Relaxed structures: Bi2Ti4O11

In Bi2Ti4O11, one O atom in 22 (site 5 of 6) was replaced by P, S or Se. All runs used one cell of 34 atoms, in which the atoms and the lattice relaxed.

Bi2Ti4O11 (P-1), relaxed in HSE06:
{"group": "P-1", "cell": {"a": 3.76, "b": 7.593, "c": 7.698, "alpha": 83.22, "beta": 75.86, "gamma": 75.66}, "sites": [["Bi", "2i", 0.3886, 0.3632, 0.8594], ["O", "1a", 0, 0, 0], ["O", "2i", 0.0629, 0.5409, 0.3332], ["O", "2i", 0.1236, 0.1063, 0.6464], ["O", "2i", 0.2091, 0.6311, 0.9506], ["O", "2i", 0.2993, 0.1597, 0.2418], ["O", "2i", 0.3531, 0.722, 0.5718], ["Ti", "2i", 0.1195, 0.2948, 0.4662], ["Ti", "2i", 0.1606, 0.8977, 0.7811]]}

Bi2Ti4O11 (started in P-1), relaxed in PBEsol:
{"group": "C2/m", "cell": {"a": 14.675, "b": 3.766, "c": 10.137, "beta": 132.81}, "sites": [["Bi", "4i", 0.1092, 0.5, 0.8595], ["O", "2a", 0, 0, 0], ["O", "4i", 0.0635, 0, 0.6685], ["O", "4i", 0.1246, 0, 0.3542], ["O", "4i", 0.1453, 0.5, 0.5705], ["O", "4i", 0.2004, 0.5, 0.2392], ["O", "4i", 0.2086, 0, 0.0499], ["Ti", "4i", 0.1191, 0, 0.5332], ["Ti", "4i", 0.1622, 0, 0.2183]]}

Bi2Ti4O11 (started in P-1), relaxed in r2SCAN:
{"group": "C2/m", "cell": {"a": 14.725, "b": 3.777, "c": 10.164, "beta": 132.79}, "sites": [["Bi", "4i", 0.1103, 0.5, 0.8599], ["O", "2a", 0, 0, 0], ["O", "4i", 0.0633, 0, 0.6683], ["O", "4i", 0.1253, 0, 0.355], ["O", "4i", 0.1454, 0.5, 0.5709], ["O", "4i", 0.2005, 0.5, 0.2398], ["O", "4i", 0.2094, 0, 0.0501], ["Ti", "4i", 0.1191, 0, 0.5331], ["Ti", "4i", 0.1618, 0, 0.2184]]}

Bi2Ti4O11 (P-1), relaxed in r2SCAN+D3(BJ):
{"group": "P-1", "cell": {"a": 3.772, "b": 7.565, "c": 7.671, "alpha": 83.18, "beta": 75.77, "gamma": 75.57}, "sites": [["Bi", "2i", 0.3905, 0.3581, 0.8607], ["O", "1a", 0, 0, 0], ["O", "2i", 0.0635, 0.5423, 0.3306], ["O", "2i", 0.1263, 0.1032, 0.6442], ["O", "2i", 0.2098, 0.6308, 0.9496], ["O", "2i", 0.2997, 0.1623, 0.2383], ["O", "2i", 0.3555, 0.7188, 0.5702], ["Ti", "2i", 0.1188, 0.2953, 0.4672], ["Ti", "2i", 0.1626, 0.8931, 0.7817]]}

P substituting for O (site 5 of 6) in Bi2Ti4O11 (P-1), 1 in 22, spin-polarized, relaxed in HSE06:
34
Lattice="0.1403 -7.7741 -0.1552 7.4911 -2.079 -0.0844 0.3875 2.0853 7.5829" pbc="T T T"
O 2.927 -7.64 0.243
O 2.831 -3.932 0.222
Bi 4.944 -7.672 0.989
Bi 4.782 -3.547 1.055
Ti 0.94 -3.926 1.596
O 1.321 -1.96 1.733
Ti 0.805 0.027 1.682
O 1.36 -5.862 1.789
O 4.254 -5.969 2.401
O 6.935 -5.973 2.437
O 6.785 -2.086 2.512
O 4.171 -1.605 2.462
O 2.359 -3.926 3.024
O 2.142 -0.027 3.219
Ti 2.528 -5.814 3.321
Ti 2.428 -1.858 3.356
Ti 5.589 -5.776 3.838
Ti 5.502 -1.901 3.967
O 5.927 -7.91 4.115
O 5.842 -4.018 4.069
O 1.266 -5.885 4.762
O 3.87 -5.937 4.836
O 3.741 -2.196 4.772
O 1.23 -1.994 4.803
O 6.66 -5.958 5.483
Ti 7.286 -7.738 5.655
Ti 7.311 -4.23 5.757
P 6.129 -2.28 6.331
Bi 3.026 -3.447 6.404
Bi 3.001 0.576 6.601
O 5.185 -3.709 6.771
O 4.997 0.317 7.341
O 0.619 -5.675 7.408
O 0.594 -2.244 7.472

P substituting for O (site 5 of 6) in Bi2Ti4O11 (P-1), 1 in 22, spin-polarized, relaxed in PBEsol:
34
Lattice="0.1472 -7.7301 -0.1695 7.435 -2.0747 -0.0984 0.3719 2.0873 7.5592" pbc="T T T"
O 2.923 -7.584 0.235
O 2.78 -3.863 0.212
Bi 4.999 -7.602 0.936
Bi 4.757 -3.552 1.14
Ti 0.948 -3.89 1.544
O 1.355 -5.815 1.736
O 1.328 -1.934 1.669
Ti 0.824 0.041 1.658
O 4.225 -5.907 2.349
O 6.867 -5.925 2.385
O 4.162 -1.61 2.43
O 6.722 -2.094 2.465
O 2.365 -3.886 2.987
O 2.138 -0.011 3.219
Ti 2.486 -5.785 3.328
Ti 2.437 -1.863 3.322
Ti 5.529 -5.792 3.795
Ti 5.483 -1.923 3.968
O 5.836 -7.821 4.051
O 5.838 -3.981 4.06
O 1.174 -5.825 4.71
O 3.814 -5.881 4.806
O 3.737 -2.222 4.751
O 1.253 -1.994 4.778
O 6.574 -5.928 5.482
Ti 7.136 -7.709 5.631
Ti 7.227 -4.194 5.657
Bi 2.924 -3.45 6.405
P 6.101 -2.258 6.35
Bi 2.953 0.532 6.624
O 5.132 -3.656 6.795
O 0.634 -5.585 7.34
O 5.004 0.309 7.289
O 0.565 -2.242 7.419

P substituting for O (site 5 of 6) in Bi2Ti4O11 (P-1), 1 in 22, spin-polarized, relaxed in r2SCAN:
34
Lattice="0.1337 -7.7902 -0.1531 7.4755 -2.0774 -0.0783 0.3941 2.0882 7.5765" pbc="T T T"
O 2.924 -7.664 0.25
O 2.812 -3.932 0.233
Bi 4.969 -7.681 0.973
Bi 4.773 -3.573 1.11
Ti 0.957 -3.928 1.575
O 1.333 -1.958 1.702
Ti 0.824 0.037 1.673
O 1.361 -5.869 1.774
O 4.246 -5.977 2.381
O 6.922 -5.971 2.436
O 4.18 -1.626 2.448
O 6.785 -2.091 2.527
O 2.38 -3.928 3.018
O 2.156 -0.018 3.233
Ti 2.509 -5.821 3.34
Ti 2.435 -1.86 3.35
Ti 5.567 -5.802 3.828
Ti 5.504 -1.912 3.984
O 5.878 -7.9 4.107
O 5.82 -4.017 4.071
O 1.209 -5.873 4.748
O 3.843 -5.937 4.843
O 3.737 -2.189 4.789
O 1.218 -2.018 4.776
O 6.613 -5.966 5.509
Ti 7.21 -7.748 5.673
Ti 7.277 -4.233 5.741
Bi 3.007 -3.473 6.412
P 6.159 -2.267 6.359
Bi 3.004 0.544 6.609
O 5.187 -3.712 6.799
O 5.02 0.295 7.321
O 0.618 -5.641 7.397
O 0.604 -2.271 7.455

P substituting for O (site 5 of 6) in Bi2Ti4O11 (P-1), 1 in 22, spin-polarized, relaxed in r2SCAN+D3(BJ):
34
Lattice="0.1307 -7.7592 -0.1546 7.4311 -2.067 -0.0777 0.3932 2.0822 7.5393" pbc="T T T"
O 2.916 -7.635 0.248
O 2.798 -3.914 0.238
Bi 4.969 -7.654 0.958
Bi 4.755 -3.574 1.137
Ti 0.959 -3.904 1.552
O 1.332 -1.943 1.67
Ti 0.833 0.042 1.66
O 1.355 -5.839 1.754
O 4.219 -5.949 2.356
O 6.877 -5.934 2.414
O 4.162 -1.628 2.43
O 6.747 -2.08 2.512
O 2.374 -3.902 3.004
O 2.15 -0.014 3.224
Ti 2.483 -5.801 3.334
Ti 2.43 -1.86 3.334
Ti 5.525 -5.788 3.8
O 5.781 -3.991 4.048
Ti 5.479 -1.907 3.974
O 5.824 -7.85 4.074
O 1.176 -5.846 4.716
O 1.204 -2.016 4.74
O 3.808 -5.902 4.825
O 3.715 -2.168 4.78
O 6.549 -5.934 5.495
Ti 7.138 -7.712 5.654
Ti 7.218 -4.208 5.698
P 6.131 -2.247 6.338
Bi 2.976 -3.473 6.39
Bi 2.983 0.523 6.588
O 5.162 -3.694 6.776
O 5.006 0.286 7.279
O 0.623 -5.592 7.353
O 0.604 -2.267 7.407

S substituting for O (site 5 of 6) in Bi2Ti4O11 (P-1), 1 in 22, relaxed in HSE06:
34
Lattice="0.0372 -7.758 0.0092 7.4331 -1.9758 -0.0009 0.4533 1.9276 7.5365" pbc="T T T"
O 0.041 -7.471 0.02
O 2.866 -4.085 0.34
O 2.692 -7.542 0.433
Bi 4.716 -7.721 1.115
Bi 4.782 -3.674 1.124
Ti 0.881 -3.905 1.721
Ti 0.839 0.003 1.66
O 1.302 -1.961 1.77
O 1.204 -5.833 2.009
O 4.13 -5.774 2.527
O 4.115 -2.044 2.541
O 6.782 -5.789 2.567
O 6.774 -2.116 2.631
O 2.218 -3.886 3.222
O 2.221 -0.017 3.154
Ti 2.449 -5.852 3.435
Ti 2.34 -1.945 3.478
Ti 5.455 -5.718 3.969
Ti 5.437 -1.84 3.959
O 5.857 -7.862 4.2
O 5.492 -3.959 4.294
O 1.06 -1.934 4.812
O 3.675 -1.66 4.928
O 3.822 -6.126 4.977
O 1.298 -5.843 4.961
O 6.658 -5.898 5.536
Ti 7.26 -7.615 5.864
Ti 7.173 -4.179 6.005
S 6.447 -2 6.185
Bi 3.102 -0.004 6.31
Bi 3.28 -3.929 6.559
O 5.287 -4.254 7.139
O 4.972 0.135 7.305
O 0.658 -2.307 7.515

S substituting for O (site 5 of 6) in Bi2Ti4O11 (P-1), 1 in 22, relaxed in r2SCAN:
34
Lattice="0.0265 -7.7905 0.0119 7.4198 -1.9738 0.0171 0.4729 1.9338 7.5266" pbc="T T T"
O 7.444 -9.431 0.054
O 2.685 -7.602 0.436
O 2.847 -4.078 0.353
Bi 4.73 -7.773 1.123
Bi 4.785 -3.745 1.158
Ti 0.903 -3.924 1.704
O 1.321 -1.969 1.741
Ti 0.864 0 1.655
O 1.199 -5.856 2.002
O 4.127 -5.792 2.516
O 4.131 -2.033 2.529
O 6.775 -5.783 2.576
O 6.785 -2.139 2.668
O 2.238 -3.897 3.224
O 2.238 -0.014 3.166
Ti 2.434 -5.879 3.451
Ti 2.353 -1.955 3.474
Ti 5.44 -5.741 3.972
Ti 5.439 -1.846 3.974
O 5.826 -7.874 4.202
O 5.464 -3.96 4.307
O 1.043 -1.956 4.782
O 3.669 -1.692 4.946
O 3.8 -6.132 4.99
O 1.272 -5.839 4.962
O 6.614 -5.905 5.558
Ti 7.209 -7.624 5.899
Ti 7.152 -4.186 6.009
S 6.479 -1.998 6.206
Bi 3.108 -0.008 6.345
Bi 3.274 -3.955 6.544
O 5.288 -4.236 7.165
O 5.023 0.149 7.266
O 0.683 -2.342 7.496

Se substituting for O (site 5 of 6) in Bi2Ti4O11 (P-1), 1 in 22, relaxed in HSE06 (doubtful: the cells may differ in a second way, such as a distortion that only some of them made, so their differences needn't come from the stated change):
34
Lattice="0.0644 -8.4325 -0.0425 7.2356 -2.1755 -0.0068 0.4414 2.1418 7.4312" pbc="T T T"
O 7.246 -10.179 -0.006
O 2.653 -8.2 0.426
O 2.615 -4.025 0.379
Bi 4.674 -8.195 1.114
Bi 4.617 -3.653 1.139
Ti 1.006 -4.558 1.615
Ti 0.844 0.01 1.61
O 1.237 -1.797 1.772
O 1.272 -6.338 1.977
O 4.061 -6.492 2.415
O 6.711 -6.333 2.446
O 4.014 -1.968 2.485
O 6.594 -2.188 2.642
O 2.25 -4.019 3.004
Ti 2.225 -2.213 3.315
O 2.162 0.047 3.333
Ti 2.416 -6.65 3.463
Ti 5.396 -6.006 3.763
Ti 5.32 -1.904 3.978
O 5.421 -4.293 4.086
O 5.632 -8.62 4.235
O 1.025 -2.151 4.714
O 1.198 -6.119 4.838
O 3.742 -6.312 4.872
O 3.606 -2.014 4.917
O 6.473 -6.403 5.315
Ti 6.918 -8.182 5.757
Ti 6.93 -4.644 5.883
Bi 3.129 -4.717 6.175
Se 6.662 -2.215 6.237
Bi 2.962 -0.443 6.224
O 5.133 -4.674 6.894
O 4.888 0.07 7.083
O 0.604 -2.762 7.369

Se substituting for O (site 5 of 6) in Bi2Ti4O11 (P-1), 1 in 22, relaxed in PBEsol:
34
Lattice="0.0546 -7.9644 0.0103 7.3542 -2.0461 0.0075 0.4522 1.9771 7.4686" pbc="T T T"
O 0.086 -7.511 0.021
O 2.692 -7.88 0.447
O 2.74 -3.953 0.368
Bi 4.783 -7.971 1.102
Bi 4.679 -3.763 1.25
Ti 0.853 -0.005 1.627
Ti 0.978 -4.067 1.689
O 1.257 -1.971 1.762
O 1.242 -5.978 1.975
O 4.102 -6.039 2.453
O 6.768 -5.954 2.547
O 4.072 -1.929 2.493
O 6.681 -2.149 2.59
O 2.316 -3.935 3.149
O 2.168 -0.002 3.215
Ti 2.438 -6.158 3.422
Ti 2.296 -2.066 3.426
Ti 5.418 -5.781 3.872
Ti 5.37 -1.846 3.961
O 5.418 -4.019 4.145
O 5.77 -8.078 4.214
O 1.033 -2.002 4.765
O 1.256 -5.836 4.891
O 3.641 -1.809 4.921
O 3.777 -6.092 4.965
O 6.526 -6.041 5.449
Ti 7.125 -7.746 5.835
Ti 7.09 -4.368 5.994
Bi 3.223 -4.41 6.322
Se 6.527 -2.074 6.288
Bi 3.052 -0.282 6.408
O 5.236 -4.405 7.035
O 5.026 0.116 7.198
O 0.669 -2.498 7.468

Se substituting for O (site 5 of 6) in Bi2Ti4O11 (P-1), 1 in 22, relaxed in r2SCAN:
34
Lattice="0.0472 -8.2291 -0.0136 7.2936 -2.1077 -0.0083 0.4405 2.0655 7.4451" pbc="T T T"
O 7.336 -9.879 0.005
O 2.667 -8.082 0.439
O 2.668 -3.973 0.369
Bi 4.726 -8.113 1.091
Bi 4.653 -3.676 1.173
Ti 0.995 -4.352 1.644
Ti 0.853 -0.026 1.612
O 1.231 -1.899 1.762
O 1.253 -6.173 1.961
O 4.075 -6.317 2.428
O 6.745 -6.146 2.504
O 4.038 -1.939 2.485
O 6.629 -2.166 2.603
O 2.305 -4.003 3.071
O 2.146 0.021 3.286
Ti 2.419 -6.435 3.441
Ti 2.245 -2.165 3.364
Ti 5.392 -5.888 3.797
Ti 5.342 -1.886 3.971
O 5.413 -4.142 4.109
O 5.675 -8.379 4.233
O 1.013 -2.122 4.733
O 1.2 -5.969 4.847
O 3.738 -6.191 4.915
O 3.623 -1.925 4.931
O 6.464 -6.234 5.375
Ti 6.991 -7.978 5.778
Ti 6.969 -4.512 5.926
Bi 3.13 -4.58 6.257
Se 6.673 -2.137 6.264
Bi 2.997 -0.357 6.296
O 5.151 -4.543 6.953
O 4.946 0.106 7.148
O 0.604 -2.667 7.415

Se substituting for O (site 5 of 6) in Bi2Ti4O11 (P-1), 1 in 22, relaxed in r2SCAN+D3(BJ):
34
Lattice="0.0392 -8.094 -0.0025 7.2854 -2.0661 -0.0104 0.437 2.0219 7.4146" pbc="T T T"
O 0.06 -7.614 0.017
O 2.68 -3.946 0.346
O 2.668 -7.987 0.442
Bi 4.743 -8.004 1.076
Bi 4.652 -3.691 1.166
Ti 0.976 -4.213 1.638
Ti 0.86 -0.027 1.606
O 1.232 -1.95 1.741
O 1.241 -6.071 1.937
O 4.058 -6.204 2.42
O 6.72 -6.042 2.518
O 4.039 -1.922 2.464
O 6.624 -2.152 2.571
O 2.32 -3.98 3.075
O 2.129 0.007 3.259
Ti 2.395 -6.289 3.417
Ti 2.261 -2.133 3.366
Ti 5.356 -5.82 3.802
Ti 5.331 -1.869 3.942
O 5.404 -4.063 4.11
O 5.656 -8.218 4.197
O 1.014 -2.121 4.72
O 1.178 -5.851 4.819
O 3.707 -6.092 4.915
O 3.623 -1.893 4.911
O 6.39 -6.124 5.409
Ti 6.979 -7.839 5.764
Ti 6.952 -4.423 5.899
Se 6.677 -2.086 6.244
Bi 3.1 -4.468 6.275
Bi 2.997 -0.313 6.289
O 5.121 -4.414 6.961
O 4.954 0.098 7.12
O 0.588 -2.61 7.4
